Trigonal BeZn4S4Se from first principles

BeZn4S4Se was modelled from MgZn4S4Se (R3m; itself made from ZnS by substitution) by replacing Mg by Be.

r2SCAN: meta-GGA DFT (our DFT code), gave the structure
HSE06: hybrid DFT (VASP), at the r2SCAN geometry
PBEsol: plane-wave DFT (our DFT code), relaxed for itself

Computing times, on virtual CPUs of a shared Intel Xeon server
Method | k-points | One run
r2SCAN (our DFT code) | 8×8×8 | 3.7 min on 2 CPUs
PBEsol (our DFT code) | 8×8×8 | 1.9 min on 2 CPUs
r2SCAN+D4 (our DFT code) | 8×8×8 | 9 min on 2 CPUs
HSE06 (VASP) | 4×4×4 | not given
DD-RSH-CAM (our DFT code) | 4×4×4 | 3.4 min on 2 CPUs
One run is the wall time to compute the 10-atom cell from scratch, at fixed geometry with those k-points, plus any analysis of its bands, orbitals and charges, which differs between methods. One run of DD-RSH-CAM (our DFT code) leaves out the run for its permittivity.

The formation energy's elemental references include the S8 molecule.

Band gap (eV): r2SCAN gives 2.43, HSE06 gives 3.03, PBEsol gives 1.80
Formation energy (eV/atom): r2SCAN gives −0.966, PBEsol gives −0.806
Volume per atom (Å³): r2SCAN gives 19.19, PBEsol gives 18.83
Mean static permittivity: r2SCAN gives 8.6, PBEsol gives 9.0
Bulk modulus (GPa): PBEsol gives 78
Harmonic-mean electron mass (m_e): r2SCAN gives 0.210, PBEsol gives 0.183

In r2SCAN the gap is direct; the valence edge is mainly Se p; the conduction edge is mainly Zn s and S s.

At 0 K, r2SCAN finds no imaginary vibration at the zone centre.

{"space_group": "R3m (No. 160, hexagonal axes)", "abc_angstrom": [3.777, 3.777, 46.593], "angles": [90, 90, 120], "sites": [["Be", "3a", 0, 0, 0.5338], ["S", "3a", 0, 0, 0.6818], ["S", "3a", 0, 0, 0.4887], ["S", "3a", 0, 0, 0.2139], ["S", "3a", 0, 0, 0.948], ["Zn", "3a", 0, 0, 0.7315], ["Zn", "3a", 0, 0, 0.1381], ["Zn", "3a", 0, 0, 0.264], ["Zn", "3a", 0, 0, 0.9979], ["Se", "3a", 0, 0, 0.0858]]}

Be has 4 S at 2.10 to 2.27 Å.